Relaxed structures: Ge

Biaxial strain was applied to pure Ge in the (11-20) plane. Positive strain is tensile. The atoms and the rest of the lattice relaxed, so that the only stress is the imposed one.

Ge (R-3), -0.75% biaxial strain in the (11-20) plane, relaxed in PBEsol (GPAW):
{"group": "P-1", "cell": {"a": 5.816, "b": 5.977, "c": 6.023, "alpha": 109.91, "beta": 108.66, "gamma": 108.93}, "sites": [["Ge", "2i", 0.0334, 0.4962, 0.3056], ["Ge", "2i", 0.2724, 0.3053, 0.8101], ["Ge", "2i", 0.2826, 0.9995, 0.0011], ["Ge", "2i", 0.4619, 0.1914, 0.4953]]}

Ge (R-3), -1.5% biaxial strain in the (11-20) plane, relaxed in PBEsol (GPAW):
{"group": "P-1", "cell": {"a": 5.772, "b": 5.932, "c": 6.026, "alpha": 109.8, "beta": 108.4, "gamma": 108.93}, "sites": [["Ge", "2i", 0.0354, 0.4961, 0.3067], ["Ge", "2i", 0.2716, 0.3059, 0.812], ["Ge", "2i", 0.2816, 0.999, 0.0023], ["Ge", "2i", 0.4588, 0.1911, 0.4944]]}

Ge (R-3), -2.25% biaxial strain in the (11-20) plane, relaxed in PBEsol (GPAW):
{"group": "P-1", "cell": {"a": 5.728, "b": 5.887, "c": 6.031, "alpha": 109.68, "beta": 108.13, "gamma": 108.93}, "sites": [["Ge", "2i", 0.0376, 0.4963, 0.3078], ["Ge", "2i", 0.2708, 0.3066, 0.8139], ["Ge", "2i", 0.2805, 0.9981, 0.0034], ["Ge", "2i", 0.4553, 0.1908, 0.4934]]}

Ge (R-3), -2.25% biaxial strain in the (11-20) plane, other dimensions held, relaxed in PBEsol (GPAW):
{"group": "P-1", "cell": {"a": 5.728, "b": 5.887, "c": 5.978, "alpha": 109.69, "beta": 108.63, "gamma": 108.93}, "sites": [["Ge", "2i", 0.0387, 0.496, 0.3072], ["Ge", "2i", 0.2687, 0.3059, 0.8121], ["Ge", "2i", 0.2808, 0.9986, 0.0018], ["Ge", "2i", 0.4548, 0.19, 0.4936]]}
